Relaxed structures: Sn5GeSi3C

Hydrostatic pressure was applied to Sn5GeSi3C. The atoms and the lattice relaxed at each pressure.

Sn5GeSi3C (Cm), relaxed in SG4 (VASP):
{"group": "Cm", "cell": {"a": 21.341, "b": 4.087, "c": 5.804, "beta": 105.53}, "sites": [["C", "2a", 0.2034, 0.5, 0.4393], ["Ge", "2a", 0.4996, 0.5, 0.5553], ["Si", "2a", 0.104, 0, 0.8397], ["Si", "2a", 0.2875, 0, 0.0283], ["Si", "2a", 0.3969, 0.5, 0.6461], ["Sn", "2a", 0.0073, 0.5, 0.2865], ["Sn", "2a", 0.1195, 0.5, 0.1214], ["Sn", "2a", 0.1972, 0, 0.625], ["Sn", "2a", 0.2897, 0.5, 0.2986], ["Sn", "2a", 0.3949, 0, 0.9096]]}

Sn5GeSi3C (Cm), relaxed in LDA (VASP):
{"group": "Cm", "cell": {"a": 21.328, "b": 4.089, "c": 5.801, "beta": 105.56}, "sites": [["C", "2a", 0.2969, 0, 0.5609], ["Ge", "2a", 0.0002, 0, 0.4474], ["Si", "2a", 0.1028, 0, 0.3542], ["Si", "2a", 0.2117, 0.5, 0.9709], ["Si", "2a", 0.3961, 0.5, 0.1594], ["Sn", "2a", 0.1046, 0.5, 0.0912], ["Sn", "2a", 0.2105, 0, 0.7015], ["Sn", "2a", 0.3026, 0.5, 0.3725], ["Sn", "2a", 0.3814, 0, 0.878], ["Sn", "2a", 0.4932, 0, 0.714]]}

Sn5GeSi3C (Cm), relaxed in r2SCAN+SOC (our DFT code):
{"group": "Cm", "cell": {"a": 21.47, "b": 4.123, "c": 5.839, "beta": 105.59}, "sites": [["C", "2a", 0.297, 0, 0.5626], ["Ge", "2a", 0.0003, 0, 0.4484], ["Si", "2a", 0.1025, 0, 0.3539], ["Si", "2a", 0.2107, 0.5, 0.9698], ["Si", "2a", 0.3967, 0.5, 0.1586], ["Sn", "2a", 0.1045, 0.5, 0.0939], ["Sn", "2a", 0.2102, 0, 0.7021], ["Sn", "2a", 0.3024, 0.5, 0.3685], ["Sn", "2a", 0.3819, 0, 0.8784], ["Sn", "2a", 0.4937, 0, 0.7136]]}

Sn5GeSi3C (Cm), relaxed in optB88-vdW (CP2K):
{"group": "Cm", "cell": {"a": 21.771, "b": 4.187, "c": 5.927, "beta": 105.59}, "sites": [["C", "2a", 0.2969, 0, 0.5648], ["Ge", "2a", 0.0003, 0, 0.4481], ["Si", "2a", 0.1028, 0, 0.3531], ["Si", "2a", 0.2104, 0.5, 0.969], ["Si", "2a", 0.3965, 0.5, 0.1572], ["Sn", "2a", 0.1046, 0.5, 0.0945], ["Sn", "2a", 0.2101, 0, 0.7033], ["Sn", "2a", 0.3022, 0.5, 0.3665], ["Sn", "2a", 0.3822, 0, 0.8793], ["Sn", "2a", 0.4939, 0, 0.7143]]}

Sn5GeSi3C (Cm), at 0.5 GPa, relaxed in r2SCAN (our DFT code):
{"group": "Cm", "cell": {"a": 21.428, "b": 4.113, "c": 5.827, "beta": 105.58}, "sites": [["C", "2a", 0.2969, 0, 0.5623], ["Ge", "2a", 0.0003, 0, 0.4482], ["Si", "2a", 0.1025, 0, 0.354], ["Si", "2a", 0.2108, 0.5, 0.97], ["Si", "2a", 0.3967, 0.5, 0.1589], ["Sn", "2a", 0.1045, 0.5, 0.0936], ["Sn", "2a", 0.2102, 0, 0.702], ["Sn", "2a", 0.3025, 0.5, 0.3688], ["Sn", "2a", 0.3818, 0, 0.8785], ["Sn", "2a", 0.4937, 0, 0.7137]]}

Sn5GeSi3C (Cm), at 0.5 GPa, relaxed in PBEsol (our DFT code):
{"group": "Cm", "cell": {"a": 21.351, "b": 4.093, "c": 5.806, "beta": 105.55}, "sites": [["C", "2a", 0.2968, 0, 0.5611], ["Ge", "2a", 0.0004, 0, 0.4467], ["Si", "2a", 0.1029, 0, 0.354], ["Si", "2a", 0.2118, 0.5, 0.9708], ["Si", "2a", 0.3962, 0.5, 0.1595], ["Sn", "2a", 0.1048, 0.5, 0.0916], ["Sn", "2a", 0.2104, 0, 0.7015], ["Sn", "2a", 0.3026, 0.5, 0.3725], ["Sn", "2a", 0.3811, 0, 0.8785], ["Sn", "2a", 0.4931, 0, 0.7139]]}

Sn5GeSi3C (Cm), at 0.5 GPa, relaxed in SG4 (VASP):
{"group": "Cm", "cell": {"a": 21.293, "b": 4.076, "c": 5.79, "beta": 105.53}, "sites": [["C", "2a", 0.2034, 0.5, 0.4397], ["Ge", "2a", 0.4996, 0.5, 0.5554], ["Si", "2a", 0.104, 0, 0.8394], ["Si", "2a", 0.2874, 0, 0.0282], ["Si", "2a", 0.3969, 0.5, 0.6461], ["Sn", "2a", 0.0074, 0.5, 0.2864], ["Sn", "2a", 0.1196, 0.5, 0.1212], ["Sn", "2a", 0.1972, 0, 0.6247], ["Sn", "2a", 0.2897, 0.5, 0.2988], ["Sn", "2a", 0.3948, 0, 0.91]]}

Sn5GeSi3C (Cm), at 0.5 GPa, relaxed in r2SCAN+SOC (our DFT code):
{"group": "Cm", "cell": {"a": 21.421, "b": 4.112, "c": 5.824, "beta": 105.58}, "sites": [["C", "2a", 0.2969, 0, 0.5622], ["Ge", "2a", 0.0003, 0, 0.4483], ["Si", "2a", 0.1025, 0, 0.354], ["Si", "2a", 0.2108, 0.5, 0.9699], ["Si", "2a", 0.3967, 0.5, 0.1588], ["Sn", "2a", 0.1045, 0.5, 0.0937], ["Sn", "2a", 0.2102, 0, 0.702], ["Sn", "2a", 0.3025, 0.5, 0.3688], ["Sn", "2a", 0.3819, 0, 0.8785], ["Sn", "2a", 0.4937, 0, 0.7137]]}

Sn5GeSi3C (Cm), at 0.5 GPa, relaxed in HSE06 (our DFT code):
{"group": "Cm", "cell": {"a": 21.391, "b": 4.102, "c": 5.815, "beta": 105.58}, "sites": [["C", "2a", 0.203, 0.5, 0.4377], ["Ge", "2a", 0.4996, 0.5, 0.551], ["Si", "2a", 0.1035, 0, 0.8415], ["Si", "2a", 0.2892, 0, 0.0302], ["Si", "2a", 0.3972, 0.5, 0.646], ["Sn", "2a", 0.0065, 0.5, 0.2861], ["Sn", "2a", 0.1183, 0.5, 0.1219], ["Sn", "2a", 0.1976, 0, 0.6312], ["Sn", "2a", 0.2895, 0.5, 0.2981], ["Sn", "2a", 0.3956, 0, 0.9065]]}

Sn5GeSi3C (Cm), at 0.5 GPa, relaxed in optB88-vdW (CP2K):
{"group": "Cm", "cell": {"a": 21.711, "b": 4.174, "c": 5.909, "beta": 105.59}, "sites": [["C", "2a", 0.2031, 0.5, 0.4357], ["Ge", "2a", 0.4997, 0.5, 0.552], ["Si", "2a", 0.1035, 0, 0.8426], ["Si", "2a", 0.2895, 0, 0.0309], ["Si", "2a", 0.3971, 0.5, 0.6468], ["Sn", "2a", 0.0061, 0.5, 0.2856], ["Sn", "2a", 0.1178, 0.5, 0.1206], ["Sn", "2a", 0.1977, 0, 0.6334], ["Sn", "2a", 0.2899, 0.5, 0.2968], ["Sn", "2a", 0.3954, 0, 0.9058]]}

Sn5GeSi3C (Cm), at 1 GPa, relaxed in r2SCAN (our DFT code):
{"group": "Cm", "cell": {"a": 21.381, "b": 4.102, "c": 5.813, "beta": 105.57}, "sites": [["C", "2a", 0.2969, 0, 0.5619], ["Ge", "2a", 0.0003, 0, 0.4481], ["Si", "2a", 0.1025, 0, 0.3541], ["Si", "2a", 0.2109, 0.5, 0.9701], ["Si", "2a", 0.3967, 0.5, 0.1591], ["Sn", "2a", 0.1046, 0.5, 0.0933], ["Sn", "2a", 0.2101, 0, 0.7019], ["Sn", "2a", 0.3025, 0.5, 0.3691], ["Sn", "2a", 0.3818, 0, 0.8786], ["Sn", "2a", 0.4936, 0, 0.7138]]}

Sn5GeSi3C (Cm), at 1 GPa, relaxed in PBEsol (our DFT code):
{"group": "Cm", "cell": {"a": 21.303, "b": 4.083, "c": 5.792, "beta": 105.54}, "sites": [["C", "2a", 0.2968, 0, 0.5607], ["Ge", "2a", 0.0004, 0, 0.4465], ["Si", "2a", 0.1029, 0, 0.354], ["Si", "2a", 0.2119, 0.5, 0.971], ["Si", "2a", 0.3962, 0.5, 0.1597], ["Sn", "2a", 0.1048, 0.5, 0.0913], ["Sn", "2a", 0.2103, 0, 0.7014], ["Sn", "2a", 0.3027, 0.5, 0.3728], ["Sn", "2a", 0.381, 0, 0.8786], ["Sn", "2a", 0.493, 0, 0.714]]}

Sn5GeSi3C (Cm), at 1 GPa, relaxed in SG4 (VASP):
{"group": "Cm", "cell": {"a": 21.248, "b": 4.066, "c": 5.776, "beta": 105.52}, "sites": [["C", "2a", 0.2035, 0.5, 0.44], ["Ge", "2a", 0.4995, 0.5, 0.5556], ["Si", "2a", 0.104, 0, 0.8391], ["Si", "2a", 0.2872, 0, 0.028], ["Si", "2a", 0.3969, 0.5, 0.6462], ["Sn", "2a", 0.0074, 0.5, 0.2863], ["Sn", "2a", 0.1197, 0.5, 0.1211], ["Sn", "2a", 0.1971, 0, 0.6243], ["Sn", "2a", 0.2898, 0.5, 0.2989], ["Sn", "2a", 0.3948, 0, 0.9105]]}

Sn5GeSi3C (Cm), at 1 GPa, relaxed in r2SCAN+SOC (our DFT code):
{"group": "Cm", "cell": {"a": 21.375, "b": 4.102, "c": 5.81, "beta": 105.57}, "sites": [["C", "2a", 0.2969, 0, 0.5619], ["Ge", "2a", 0.0003, 0, 0.4482], ["Si", "2a", 0.1025, 0, 0.3541], ["Si", "2a", 0.2109, 0.5, 0.9701], ["Si", "2a", 0.3967, 0.5, 0.159], ["Sn", "2a", 0.1046, 0.5, 0.0934], ["Sn", "2a", 0.2102, 0, 0.7019], ["Sn", "2a", 0.3025, 0.5, 0.369], ["Sn", "2a", 0.3818, 0, 0.8786], ["Sn", "2a", 0.4936, 0, 0.7139]]}

Sn5GeSi3C (Cm), at 1 GPa, relaxed in HSE06 (our DFT code):
{"group": "Cm", "cell": {"a": 21.346, "b": 4.092, "c": 5.802, "beta": 105.58}, "sites": [["C", "2a", 0.297, 0, 0.5619], ["Ge", "2a", 0.0004, 0, 0.4489], ["Si", "2a", 0.1029, 0, 0.3541], ["Si", "2a", 0.2109, 0.5, 0.97], ["Si", "2a", 0.3965, 0.5, 0.1587], ["Sn", "2a", 0.1045, 0.5, 0.0933], ["Sn", "2a", 0.2105, 0, 0.7018], ["Sn", "2a", 0.3025, 0.5, 0.3691], ["Sn", "2a", 0.3816, 0, 0.8782], ["Sn", "2a", 0.4934, 0, 0.714]]}

Sn5GeSi3C (Cm), at 1 GPa, relaxed in optB88-vdW (CP2K):
{"group": "Cm", "cell": {"a": 21.654, "b": 4.161, "c": 5.892, "beta": 105.58}, "sites": [["C", "2a", 0.2969, 0, 0.5639], ["Ge", "2a", 0.0003, 0, 0.448], ["Si", "2a", 0.1029, 0, 0.3533], ["Si", "2a", 0.2106, 0.5, 0.9692], ["Si", "2a", 0.3965, 0.5, 0.1576], ["Sn", "2a", 0.1046, 0.5, 0.094], ["Sn", "2a", 0.21, 0, 0.703], ["Sn", "2a", 0.3023, 0.5, 0.3668], ["Sn", "2a", 0.3822, 0, 0.8795], ["Sn", "2a", 0.4938, 0, 0.7146]]}

Sn5GeSi3C (Cm), at 1.5 GPa, relaxed in r2SCAN (our DFT code):
{"group": "Cm", "cell": {"a": 21.336, "b": 4.092, "c": 5.799, "beta": 105.56}, "sites": [["C", "2a", 0.2969, 0, 0.5616], ["Ge", "2a", 0.0004, 0, 0.4479], ["Si", "2a", 0.1026, 0, 0.3542], ["Si", "2a", 0.211, 0.5, 0.9703], ["Si", "2a", 0.3967, 0.5, 0.1593], ["Sn", "2a", 0.1046, 0.5, 0.0931], ["Sn", "2a", 0.2101, 0, 0.7018], ["Sn", "2a", 0.3026, 0.5, 0.3693], ["Sn", "2a", 0.3817, 0, 0.8787], ["Sn", "2a", 0.4935, 0, 0.7139]]}

Sn5GeSi3C (Cm), at 1.5 GPa, relaxed in PBEsol (our DFT code):
{"group": "Cm", "cell": {"a": 21.257, "b": 4.072, "c": 5.778, "beta": 105.53}, "sites": [["C", "2a", 0.2967, 0, 0.5604], ["Ge", "2a", 0.0004, 0, 0.4463], ["Si", "2a", 0.103, 0, 0.354], ["Si", "2a", 0.212, 0.5, 0.9712], ["Si", "2a", 0.3962, 0.5, 0.16], ["Sn", "2a", 0.1048, 0.5, 0.0909], ["Sn", "2a", 0.2102, 0, 0.7013], ["Sn", "2a", 0.3027, 0.5, 0.3731], ["Sn", "2a", 0.381, 0, 0.8787], ["Sn", "2a", 0.4929, 0, 0.7141]]}

Sn5GeSi3C (Cm), at 1.5 GPa, relaxed in SG4 (VASP):
{"group": "Cm", "cell": {"a": 21.203, "b": 4.056, "c": 5.762, "beta": 105.5}, "sites": [["C", "2a", 0.2965, 0, 0.5598], ["Ge", "2a", 0.0005, 0, 0.4442], ["Si", "2a", 0.1031, 0, 0.3538], ["Si", "2a", 0.2129, 0.5, 0.9722], ["Si", "2a", 0.396, 0.5, 0.1611], ["Sn", "2a", 0.1052, 0.5, 0.0891], ["Sn", "2a", 0.2101, 0, 0.7009], ["Sn", "2a", 0.3029, 0.5, 0.3761], ["Sn", "2a", 0.3803, 0, 0.8791], ["Sn", "2a", 0.4925, 0, 0.7138]]}

Sn5GeSi3C (Cm), at 1.5 GPa, relaxed in LDA (VASP):
{"group": "Cm", "cell": {"a": 21.194, "b": 4.058, "c": 5.762, "beta": 105.53}, "sites": [["C", "2a", 0.2968, 0, 0.56], ["Ge", "2a", 0.0003, 0, 0.4468], ["Si", "2a", 0.1029, 0, 0.3542], ["Si", "2a", 0.212, 0.5, 0.9715], ["Si", "2a", 0.3961, 0.5, 0.16], ["Sn", "2a", 0.1046, 0.5, 0.0901], ["Sn", "2a", 0.2103, 0, 0.7012], ["Sn", "2a", 0.3027, 0.5, 0.3734], ["Sn", "2a", 0.3812, 0, 0.8783], ["Sn", "2a", 0.493, 0, 0.7143]]}

Sn5GeSi3C (Cm), at 1.5 GPa, relaxed in r2SCAN+SOC (our DFT code):
{"group": "Cm", "cell": {"a": 21.33, "b": 4.092, "c": 5.797, "beta": 105.56}, "sites": [["C", "2a", 0.2031, 0.5, 0.4385], ["Ge", "2a", 0.4997, 0.5, 0.552], ["Si", "2a", 0.1033, 0, 0.8408], ["Si", "2a", 0.289, 0, 0.0298], ["Si", "2a", 0.3974, 0.5, 0.6458], ["Sn", "2a", 0.0064, 0.5, 0.286], ["Sn", "2a", 0.1182, 0.5, 0.1213], ["Sn", "2a", 0.1975, 0, 0.6307], ["Sn", "2a", 0.2899, 0.5, 0.2982], ["Sn", "2a", 0.3954, 0, 0.9068]]}

Sn5GeSi3C (Cm), at 1.5 GPa, relaxed in HSE06 (our DFT code):
{"group": "Cm", "cell": {"a": 21.302, "b": 4.082, "c": 5.789, "beta": 105.57}, "sites": [["C", "2a", 0.2969, 0, 0.5616], ["Ge", "2a", 0.0004, 0, 0.4487], ["Si", "2a", 0.1029, 0, 0.3542], ["Si", "2a", 0.211, 0.5, 0.9701], ["Si", "2a", 0.3965, 0.5, 0.1589], ["Sn", "2a", 0.1045, 0.5, 0.093], ["Sn", "2a", 0.2104, 0, 0.7017], ["Sn", "2a", 0.3025, 0.5, 0.3693], ["Sn", "2a", 0.3816, 0, 0.8783], ["Sn", "2a", 0.4934, 0, 0.7141]]}

Sn5GeSi3C (Cm), at 1.5 GPa, relaxed in optB88-vdW (CP2K):
{"group": "Cm", "cell": {"a": 21.598, "b": 4.149, "c": 5.875, "beta": 105.57}, "sites": [["C", "2a", 0.2969, 0, 0.5635], ["Ge", "2a", 0.0004, 0, 0.4479], ["Si", "2a", 0.1029, 0, 0.3534], ["Si", "2a", 0.2107, 0.5, 0.9694], ["Si", "2a", 0.3965, 0.5, 0.1578], ["Sn", "2a", 0.1046, 0.5, 0.0938], ["Sn", "2a", 0.21, 0, 0.7029], ["Sn", "2a", 0.3023, 0.5, 0.367], ["Sn", "2a", 0.3821, 0, 0.8796], ["Sn", "2a", 0.4937, 0, 0.7147]]}
